Relaxed structures: Ga7AlN8

In Ga7AlN8 at 8 GPa, every Ga atom was replaced by Sc or In. Each began in the structure of Ga7AlN8, and the atoms and the lattice relaxed at 8 GPa within its symmetry.

Sc7AlN8 (Imm2), at 8 GPa, relaxed in r2SCAN (VASP):
{"group": "Imm2", "cell": {"a": 3.602, "b": 17.616, "c": 6.309}, "sites": [["Al", "2b", 0, 0.5, 0.3379], ["N", "2a", 0, 0, 0.6847], ["N", "2b", 0, 0.5, 0.6481], ["N", "4d", 0, 0.1236, 0.3344], ["N", "4d", 0, 0.25, 0.6658], ["N", "4d", 0, 0.3787, 0.3334], ["Sc", "2a", 0, 0, 0.3312], ["Sc", "4d", 0, 0.122, 0.6694], ["Sc", "4d", 0, 0.2504, 0.334], ["Sc", "4d", 0, 0.3759, 0.6621]]}

Sc7AlN8 (Imm2), at 8 GPa, relaxed in PBEsol (VASP):
{"group": "Imm2", "cell": {"a": 3.579, "b": 17.487, "c": 6.273}, "sites": [["Al", "2a", 0, 0, 0.6628], ["N", "2a", 0, 0, 0.3504], ["N", "2b", 0, 0.5, 0.3172], ["N", "4d", 0, 0.1218, 0.6666], ["N", "4d", 0, 0.25, 0.3343], ["N", "4d", 0, 0.3762, 0.6655], ["Sc", "2b", 0, 0.5, 0.6681], ["Sc", "4d", 0, 0.1242, 0.3376], ["Sc", "4d", 0, 0.2496, 0.6659], ["Sc", "4d", 0, 0.3777, 0.331]]}

In7AlN8 (Cm), at 8 GPa, relaxed in r2SCAN (VASP):
{"group": "Cm", "cell": {"a": 23.007, "b": 3.427, "c": 5.966, "beta": 104.97}, "sites": [["Al", "2a", 0.1254, 0, 0.7898], ["In", "2a", 0.0023, 0, 0.3413], ["In", "2a", 0.0038, 0.5, 0.8309], ["In", "2a", 0.1239, 0.5, 0.2899], ["In", "2a", 0.2457, 0.5, 0.074], ["In", "2a", 0.2468, 0, 0.5874], ["In", "2a", 0.3726, 0.5, 0.5389], ["In", "2a", 0.3765, 0, 0.0428], ["N", "2a", 0.0982, 0, 0.4612], ["N", "2a", 0.1012, 0.5, 0.9063], ["N", "2a", 0.2094, 0, 0.8776], ["N", "2a", 0.2189, 0.5, 0.3847], ["N", "2a", 0.342, 0.5, 0.1722], ["N", "2a", 0.3423, 0, 0.6801], ["N", "2a", 0.4683, 0.5, 0.6368], ["N", "2a", 0.4727, 0, 0.1361]]}

In7AlN8 (Cm), at 8 GPa, relaxed in PBEsol (VASP):
{"group": "Cm", "cell": {"a": 22.951, "b": 3.417, "c": 5.943, "beta": 104.94}, "sites": [["Al", "2a", 0.1252, 0, 0.7903], ["In", "2a", 0.0023, 0, 0.341], ["In", "2a", 0.0038, 0.5, 0.831], ["In", "2a", 0.1239, 0.5, 0.2896], ["In", "2a", 0.246, 0.5, 0.0741], ["In", "2a", 0.2468, 0, 0.5874], ["In", "2a", 0.3727, 0.5, 0.5391], ["In", "2a", 0.3766, 0, 0.0429], ["N", "2a", 0.0981, 0, 0.46], ["N", "2a", 0.101, 0.5, 0.9068], ["N", "2a", 0.2096, 0, 0.8781], ["N", "2a", 0.2188, 0.5, 0.3845], ["N", "2a", 0.3421, 0.5, 0.1724], ["N", "2a", 0.3423, 0, 0.6799], ["N", "2a", 0.4683, 0.5, 0.6369], ["N", "2a", 0.4726, 0, 0.1359]]}
